Relaxed structures: WPt

In WPt, one Pt atom in 18 (next to 4 Pt and 8 W) was replaced by Co, Pd or Ir. All runs used one cell of 36 atoms, in which the atoms and the lattice relaxed.

WPt (Amm2), relaxed in PBEsol:
{"group": "Amm2", "cell": {"a": 4.471, "b": 8.424, "c": 4.827}, "sites": [["Pt", "2a", 0, 0, 0.3561], ["Pt", "4e", 0.5, 0.1686, 0.5137], ["W", "2b", 0.5, 0, 0.001], ["W", "4d", 0, 0.1679, 0.8498]]}

WPt (Amm2), relaxed in r2SCAN+rVV10:
{"group": "Amm2", "cell": {"a": 4.477, "b": 8.442, "c": 4.83}, "sites": [["Pt", "2a", 0, 0, 0.3572], ["Pt", "4e", 0.5, 0.1685, 0.5131], ["W", "2b", 0.5, 0, 0.9999], ["W", "4d", 0, 0.168, 0.8505]]}

WPt (Amm2), relaxed in HSE06:
{"group": "Amm2", "cell": {"a": 4.468, "b": 8.454, "c": 4.832}, "sites": [["Pt", "2a", 0, 0, 0.359], ["Pt", "4e", 0.5, 0.1691, 0.5124], ["W", "2b", 0.5, 0, 0.9971], ["W", "4d", 0, 0.168, 0.8516]]}

Co substituting for Pt (next to 4 Pt and 8 W) in WPt (Amm2), 1 in 18, relaxed in r2SCAN:
{"group": "Imm2", "cell": {"a": 8.434, "b": 8.965, "c": 14.501}, "sites": [["Co", "2a", 0, 0, 0.1227], ["Pt", "2a", 0, 0, 0.4523], ["Pt", "2a", 0, 0, 0.7859], ["Pt", "2b", 0, 0.5, 0.1196], ["Pt", "2b", 0, 0.5, 0.4524], ["Pt", "2b", 0, 0.5, 0.7852], ["Pt", "8e", 0.1656, 0.2459, 0.1701], ["Pt", "8e", 0.1685, 0.2501, 0.8375], ["Pt", "8e", 0.1685, 0.2493, 0.5042], ["W", "4c", 0.1649, 0, 0.2813], ["W", "4c", 0.1666, 0, 0.9526], ["W", "4c", 0.167, 0.5, 0.9497], ["W", "4c", 0.1686, 0.5, 0.2833], ["W", "4c", 0.169, 0, 0.6172], ["W", "4c", 0.1717, 0.5, 0.616], ["W", "4d", 0, 0.2472, 0.0018], ["W", "4d", 0, 0.2496, 0.6666], ["W", "4d", 0, 0.2506, 0.333]]}

Co substituting for Pt (next to 4 Pt and 8 W) in WPt (Amm2), 1 in 18, relaxed in PBEsol:
{"group": "Imm2", "cell": {"a": 8.392, "b": 8.928, "c": 14.446}, "sites": [["Co", "2b", 0, 0.5, 0.1217], ["Pt", "2a", 0, 0, 0.1192], ["Pt", "2a", 0, 0, 0.4521], ["Pt", "2a", 0, 0, 0.7849], ["Pt", "2b", 0, 0.5, 0.452], ["Pt", "2b", 0, 0.5, 0.7855], ["Pt", "8e", 0.1656, 0.2538, 0.1703], ["Pt", "8e", 0.1684, 0.2499, 0.8376], ["Pt", "8e", 0.1685, 0.2506, 0.5044], ["W", "4c", 0.1652, 0.5, 0.2811], ["W", "4c", 0.1665, 0.5, 0.9521], ["W", "4c", 0.1671, 0, 0.9495], ["W", "4c", 0.1684, 0, 0.283], ["W", "4c", 0.1689, 0.5, 0.6169], ["W", "4c", 0.1716, 0, 0.6159], ["W", "4d", 0, 0.2496, 0.3336], ["W", "4d", 0, 0.2501, 0.6673], ["W", "4d", 0, 0.2527, 0.0023]]}

Co substituting for Pt (next to 4 Pt and 8 W) in WPt (Amm2), 1 in 18, relaxed in r2SCAN+rVV10:
{"group": "Imm2", "cell": {"a": 8.409, "b": 8.942, "c": 14.455}, "sites": [["Co", "2b", 0, 0.5, 0.1225], ["Pt", "2a", 0, 0, 0.1196], ["Pt", "2a", 0, 0, 0.4525], ["Pt", "2a", 0, 0, 0.7851], ["Pt", "2b", 0, 0.5, 0.4523], ["Pt", "2b", 0, 0.5, 0.786], ["Pt", "8e", 0.1655, 0.254, 0.17], ["Pt", "8e", 0.1683, 0.2499, 0.8374], ["Pt", "8e", 0.1683, 0.2506, 0.5041], ["W", "4c", 0.165, 0.5, 0.2812], ["W", "4c", 0.1666, 0.5, 0.9526], ["W", "4c", 0.1671, 0, 0.9496], ["W", "4c", 0.1686, 0, 0.2833], ["W", "4c", 0.1692, 0.5, 0.6171], ["W", "4c", 0.1718, 0, 0.6161], ["W", "4d", 0, 0.2495, 0.3332], ["W", "4d", 0, 0.2504, 0.6668], ["W", "4d", 0, 0.2527, 0.002]]}

Co substituting for Pt (next to 4 Pt and 8 W) in WPt (Amm2), 1 in 18, relaxed in HSE06:
{"group": "Imm2", "cell": {"a": 8.424, "b": 8.925, "c": 14.452}, "sites": [["Co", "2a", 0, 0, 0.1248], ["Pt", "2a", 0, 0, 0.4531], ["Pt", "2a", 0, 0, 0.7867], ["Pt", "2b", 0, 0.5, 0.1204], ["Pt", "2b", 0, 0.5, 0.453], ["Pt", "2b", 0, 0.5, 0.7858], ["Pt", "8e", 0.1663, 0.2462, 0.1697], ["Pt", "8e", 0.1688, 0.2503, 0.8371], ["Pt", "8e", 0.1691, 0.2495, 0.5039], ["W", "4c", 0.164, 0, 0.2813], ["W", "4c", 0.1665, 0, 0.9529], ["W", "4c", 0.1671, 0.5, 0.9499], ["W", "4c", 0.1688, 0.5, 0.2838], ["W", "4c", 0.169, 0, 0.6175], ["W", "4c", 0.1717, 0.5, 0.6164], ["W", "4d", 0, 0.2484, 0.0011], ["W", "4d", 0, 0.2497, 0.6658], ["W", "4d", 0, 0.2509, 0.3322]]}

Pd substituting for Pt (next to 4 Pt and 8 W) in WPt (Amm2), 1 in 18, relaxed in r2SCAN:
{"group": "Imm2", "cell": {"a": 8.467, "b": 8.974, "c": 14.535}, "sites": [["Pd", "2a", 0, 0, 0.1192], ["Pt", "2a", 0, 0, 0.4527], ["Pt", "2a", 0, 0, 0.7855], ["Pt", "2b", 0, 0.5, 0.1194], ["Pt", "2b", 0, 0.5, 0.4525], ["Pt", "2b", 0, 0.5, 0.7857], ["Pt", "8e", 0.1676, 0.2495, 0.1708], ["Pt", "8e", 0.1685, 0.2498, 0.8376], ["Pt", "8e", 0.1688, 0.2503, 0.5044], ["W", "4c", 0.1678, 0.5, 0.2838], ["W", "4c", 0.1679, 0.5, 0.6171], ["W", "4c", 0.1679, 0, 0.95], ["W", "4c", 0.168, 0, 0.6169], ["W", "4c", 0.1682, 0.5, 0.9501], ["W", "4c", 0.1686, 0, 0.2841], ["W", "4d", 0, 0.2497, 0.3328], ["W", "4d", 0, 0.2502, 0.6662], ["W", "4d", 0, 0.2511, 0.9998]]}

Pd substituting for Pt (next to 4 Pt and 8 W) in WPt (Amm2), 1 in 18, relaxed in PBEsol:
{"group": "Imm2", "cell": {"a": 8.423, "b": 8.937, "c": 14.478}, "sites": [["Pd", "2b", 0, 0.5, 0.1188], ["Pt", "2a", 0, 0, 0.119], ["Pt", "2a", 0, 0, 0.4522], ["Pt", "2a", 0, 0, 0.7854], ["Pt", "2b", 0, 0.5, 0.4524], ["Pt", "2b", 0, 0.5, 0.7853], ["Pt", "8e", 0.1677, 0.2504, 0.171], ["Pt", "8e", 0.1685, 0.2502, 0.8378], ["Pt", "8e", 0.1688, 0.2497, 0.5046], ["W", "4c", 0.1676, 0, 0.2834], ["W", "4c", 0.1677, 0.5, 0.9498], ["W", "4c", 0.1678, 0.5, 0.6167], ["W", "4c", 0.1679, 0, 0.6168], ["W", "4c", 0.168, 0, 0.9498], ["W", "4c", 0.1682, 0.5, 0.2836], ["W", "4d", 0, 0.2491, 0.0004], ["W", "4d", 0, 0.2498, 0.6669], ["W", "4d", 0, 0.2502, 0.3335]]}

Pd substituting for Pt (next to 4 Pt and 8 W) in WPt (Amm2), 1 in 18, relaxed in r2SCAN+rVV10:
{"group": "Imm2", "cell": {"a": 8.441, "b": 8.951, "c": 14.487}, "sites": [["Pd", "2a", 0, 0, 0.1192], ["Pt", "2a", 0, 0, 0.4528], ["Pt", "2a", 0, 0, 0.7856], ["Pt", "2b", 0, 0.5, 0.1193], ["Pt", "2b", 0, 0.5, 0.4526], ["Pt", "2b", 0, 0.5, 0.7857], ["Pt", "8e", 0.1675, 0.2495, 0.1707], ["Pt", "8e", 0.1684, 0.2498, 0.8375], ["Pt", "8e", 0.1687, 0.2503, 0.5043], ["W", "4c", 0.1678, 0.5, 0.2837], ["W", "4c", 0.168, 0, 0.95], ["W", "4c", 0.1681, 0, 0.6169], ["W", "4c", 0.1681, 0.5, 0.617], ["W", "4c", 0.1682, 0.5, 0.95], ["W", "4c", 0.1685, 0, 0.284], ["W", "4d", 0, 0.2497, 0.3331], ["W", "4d", 0, 0.2502, 0.6665], ["W", "4d", 0, 0.251, 0]]}

Pd substituting for Pt (next to 4 Pt and 8 W) in WPt (Amm2), 1 in 18, relaxed in HSE06:
{"group": "Imm2", "cell": {"a": 8.453, "b": 8.933, "c": 14.493}, "sites": [["Pd", "2a", 0, 0, 0.1196], ["Pt", "2a", 0, 0, 0.4534], ["Pt", "2a", 0, 0, 0.7861], ["Pt", "2b", 0, 0.5, 0.1198], ["Pt", "2b", 0, 0.5, 0.4534], ["Pt", "2b", 0, 0.5, 0.7864], ["Pt", "8e", 0.1679, 0.2497, 0.1705], ["Pt", "8e", 0.1689, 0.2498, 0.8373], ["Pt", "8e", 0.1693, 0.2504, 0.5041], ["W", "4c", 0.1677, 0.5, 0.2842], ["W", "4c", 0.168, 0, 0.9502], ["W", "4c", 0.1681, 0.5, 0.6175], ["W", "4c", 0.1681, 0, 0.6173], ["W", "4c", 0.1683, 0.5, 0.9503], ["W", "4c", 0.1686, 0, 0.2844], ["W", "4d", 0, 0.2496, 0.3324], ["W", "4d", 0, 0.2503, 0.6656], ["W", "4d", 0, 0.2512, 0.999]]}

Ir substituting for Pt (next to 4 Pt and 8 W) in WPt (Amm2), 1 in 18, relaxed in r2SCAN:
{"group": "Imm2", "cell": {"a": 8.453, "b": 8.979, "c": 14.538}, "sites": [["Ir", "2b", 0, 0.5, 0.1204], ["Pt", "2a", 0, 0, 0.119], ["Pt", "2a", 0, 0, 0.4519], ["Pt", "2a", 0, 0, 0.7855], ["Pt", "2b", 0, 0.5, 0.4523], ["Pt", "2b", 0, 0.5, 0.7857], ["Pt", "8e", 0.1683, 0.2499, 0.8378], ["Pt", "8e", 0.1685, 0.2503, 0.5044], ["Pt", "8e", 0.1689, 0.2515, 0.1713], ["W", "4c", 0.1666, 0.5, 0.2828], ["W", "4c", 0.1672, 0, 0.9501], ["W", "4c", 0.1684, 0.5, 0.9507], ["W", "4c", 0.1685, 0, 0.2829], ["W", "4c", 0.1687, 0.5, 0.6168], ["W", "4c", 0.169, 0, 0.6163], ["W", "4d", 0, 0.2502, 0.333], ["W", "4d", 0, 0.2508, 0.6666], ["W", "4d", 0, 0.2538, 0.0006]]}

Ir substituting for Pt (next to 4 Pt and 8 W) in WPt (Amm2), 1 in 18, relaxed in PBEsol:
{"group": "Imm2", "cell": {"a": 8.412, "b": 8.943, "c": 14.476}, "sites": [["Ir", "2a", 0, 0, 0.1201], ["Pt", "2a", 0, 0, 0.452], ["Pt", "2a", 0, 0, 0.7854], ["Pt", "2b", 0, 0.5, 0.1187], ["Pt", "2b", 0, 0.5, 0.4516], ["Pt", "2b", 0, 0.5, 0.7851], ["Pt", "8e", 0.1683, 0.2501, 0.8379], ["Pt", "8e", 0.1685, 0.2498, 0.5044], ["Pt", "8e", 0.1688, 0.2486, 0.1714], ["W", "4c", 0.1667, 0, 0.2826], ["W", "4c", 0.1673, 0.5, 0.9499], ["W", "4c", 0.1683, 0, 0.9504], ["W", "4c", 0.1684, 0.5, 0.2828], ["W", "4c", 0.1687, 0, 0.6166], ["W", "4c", 0.1688, 0.5, 0.6161], ["W", "4d", 0, 0.2467, 0.0011], ["W", "4d", 0, 0.2493, 0.6673], ["W", "4d", 0, 0.2498, 0.3337]]}

Ir substituting for Pt (next to 4 Pt and 8 W) in WPt (Amm2), 1 in 18, relaxed in r2SCAN+rVV10:
{"group": "Imm2", "cell": {"a": 8.428, "b": 8.955, "c": 14.49}, "sites": [["Ir", "2b", 0, 0.5, 0.1204], ["Pt", "2a", 0, 0, 0.119], ["Pt", "2a", 0, 0, 0.4519], ["Pt", "2a", 0, 0, 0.7854], ["Pt", "2b", 0, 0.5, 0.4523], ["Pt", "2b", 0, 0.5, 0.7857], ["Pt", "8e", 0.1682, 0.2499, 0.8377], ["Pt", "8e", 0.1684, 0.2502, 0.5043], ["Pt", "8e", 0.1687, 0.2514, 0.1712], ["W", "4c", 0.1668, 0.5, 0.2828], ["W", "4c", 0.1673, 0, 0.9501], ["W", "4c", 0.1684, 0.5, 0.9506], ["W", "4c", 0.1685, 0, 0.2829], ["W", "4c", 0.1688, 0.5, 0.6168], ["W", "4c", 0.169, 0, 0.6163], ["W", "4d", 0, 0.2502, 0.3333], ["W", "4d", 0, 0.2507, 0.6669], ["W", "4d", 0, 0.2536, 0.0008]]}

Ir substituting for Pt (next to 4 Pt and 8 W) in WPt (Amm2), 1 in 18, relaxed in HSE06:
{"group": "Imm2", "cell": {"a": 8.444, "b": 8.934, "c": 14.492}, "sites": [["Ir", "2a", 0, 0, 0.1211], ["Pt", "2a", 0, 0, 0.4531], ["Pt", "2a", 0, 0, 0.7864], ["Pt", "2b", 0, 0.5, 0.1199], ["Pt", "2b", 0, 0.5, 0.4524], ["Pt", "2b", 0, 0.5, 0.7861], ["Pt", "8e", 0.1688, 0.2502, 0.8375], ["Pt", "8e", 0.1691, 0.2498, 0.5041], ["Pt", "8e", 0.1697, 0.2484, 0.1709], ["W", "4c", 0.1664, 0, 0.2833], ["W", "4c", 0.167, 0.5, 0.9506], ["W", "4c", 0.1685, 0, 0.951], ["W", "4c", 0.1686, 0.5, 0.2831], ["W", "4c", 0.1687, 0, 0.6172], ["W", "4c", 0.1691, 0.5, 0.6167], ["W", "4d", 0, 0.2454, 0.9999], ["W", "4d", 0, 0.2493, 0.6658], ["W", "4d", 0, 0.2496, 0.3321]]}
